Relaxed structures: Hf2GaN

In Hf2GaN, one Hf atom in 14 was replaced by Zr, Ta or Pb. All runs used one cell of 28 atoms, in which the atoms and the lattice relaxed.

Zr substituting for Hf in Hf2GaN (R-3m), 1 in 14, relaxed in r2SCAN:
{"group": "R3", "cell": {"a": 8.483, "c": 20.775}, "sites": [["Ga", "3a", 0, 0, 0.0008], ["Ga", "9b", 0.0526, 0.8123, 0.6663], ["Ga", "9b", 0.1288, 0.4084, 0.0005], ["Hf", "3a", 0, 0, 0.7716], ["Hf", "9b", 0.0455, 0.8087, 0.8936], ["Hf", "9b", 0.0491, 0.8114, 0.437], ["Hf", "9b", 0.1444, 0.4291, 0.2269], ["Hf", "9b", 0.1461, 0.4306, 0.7746], ["N", "3a", 0, 0, 0.4988], ["N", "9b", 0.049, 0.8073, 0.1667], ["N", "9b", 0.1422, 0.4277, 0.4995], ["Zr", "3a", 0, 0, 0.2332]]}

Zr substituting for Hf in Hf2GaN (R-3m), 1 in 14, relaxed in PBEsol:
{"group": "R3", "cell": {"a": 8.42, "c": 20.742}, "sites": [["Ga", "3a", 0, 0, 0.0005], ["Ga", "9b", 0.0503, 0.8108, 0.6664], ["Ga", "9b", 0.1345, 0.4165, 0.0004], ["Hf", "3a", 0, 0, 0.7722], ["Hf", "9b", 0.0464, 0.8092, 0.8936], ["Hf", "9b", 0.0486, 0.8107, 0.4382], ["Hf", "9b", 0.1438, 0.429, 0.2269], ["Hf", "9b", 0.1449, 0.4299, 0.774], ["N", "3a", 0, 0, 0.4993], ["N", "9b", 0.0486, 0.8075, 0.1666], ["N", "9b", 0.1425, 0.4281, 0.4997], ["Zr", "3a", 0, 0, 0.2305]]}

Ta substituting for Hf in Hf2GaN (R-3m), 1 in 14, relaxed in r2SCAN:
{"group": "R3", "cell": {"a": 8.447, "c": 20.726}, "sites": [["Ga", "3a", 0, 0, 0.001], ["Ga", "9b", 0.042, 0.2146, 0.6681], ["Ga", "9b", 0.1422, 0.7071, 0.999], ["Hf", "3a", 0, 0, 0.226], ["Hf", "9b", 0.0458, 0.2384, 0.8964], ["Hf", "9b", 0.0481, 0.241, 0.438], ["Hf", "9b", 0.1412, 0.7135, 0.226], ["Hf", "9b", 0.1423, 0.717, 0.7712], ["N", "3a", 0, 0, 0.4983], ["N", "9b", 0.047, 0.2377, 0.1657], ["N", "9b", 0.1423, 0.713, 0.5011], ["Ta", "3a", 0, 0, 0.7783]]}

Ta substituting for Hf in Hf2GaN (R-3m), 1 in 14, relaxed in PBEsol:
{"group": "R3", "cell": {"a": 8.387, "c": 20.694}, "sites": [["Ga", "3a", 0, 0, 0.9992], ["Ga", "9b", 0.0429, 0.8093, 0.6674], ["Ga", "9b", 0.1579, 0.4481, 0.9987], ["Hf", "3a", 0, 0, 0.7739], ["Hf", "9b", 0.0468, 0.808, 0.4407], ["Hf", "9b", 0.0497, 0.809, 0.8949], ["Hf", "9b", 0.1408, 0.4283, 0.7711], ["Hf", "9b", 0.1411, 0.426, 0.2283], ["N", "3a", 0, 0, 0.5014], ["N", "9b", 0.0463, 0.8094, 0.1659], ["N", "9b", 0.1426, 0.4288, 0.5008], ["Ta", "3a", 0, 0, 0.2223]]}

Pb substituting for Hf in Hf2GaN (R-3m), 1 in 14, relaxed in r2SCAN:
{"group": "R3", "cell": {"a": 8.574, "c": 20.871}, "sites": [["Ga", "3a", 0, 0, 0.9985], ["Ga", "9b", 0.0132, 0.419, 0.3317], ["Ga", "9b", 0.1458, 0.7141, 0.0019], ["Hf", "3a", 0, 0, 0.2282], ["Hf", "9b", 0.0518, 0.2385, 0.4435], ["Hf", "9b", 0.0529, 0.2314, 0.8875], ["Hf", "9b", 0.1351, 0.7065, 0.7764], ["Hf", "9b", 0.154, 0.7231, 0.235], ["N", "3a", 0, 0, 0.5043], ["N", "9b", 0.0467, 0.2398, 0.1686], ["N", "9b", 0.1297, 0.7213, 0.5049], ["Pb", "3a", 0, 0, 0.7211]]}

Pb substituting for Hf in Hf2GaN (R-3m), 1 in 14, relaxed in PBEsol:
{"group": "R3", "cell": {"a": 8.502, "c": 20.855}, "sites": [["Ga", "3a", 0, 0, 0.9989], ["Ga", "9b", 0.0185, 0.4235, 0.331], ["Ga", "9b", 0.1436, 0.7127, 0.002], ["Hf", "3a", 0, 0, 0.2283], ["Hf", "9b", 0.0512, 0.2383, 0.4436], ["Hf", "9b", 0.0532, 0.2323, 0.8878], ["Hf", "9b", 0.1362, 0.7077, 0.7766], ["Hf", "9b", 0.1539, 0.7233, 0.2338], ["N", "3a", 0, 0, 0.504], ["N", "9b", 0.0465, 0.2394, 0.1684], ["N", "9b", 0.1313, 0.7211, 0.5045], ["Pb", "3a", 0, 0, 0.7255]]}
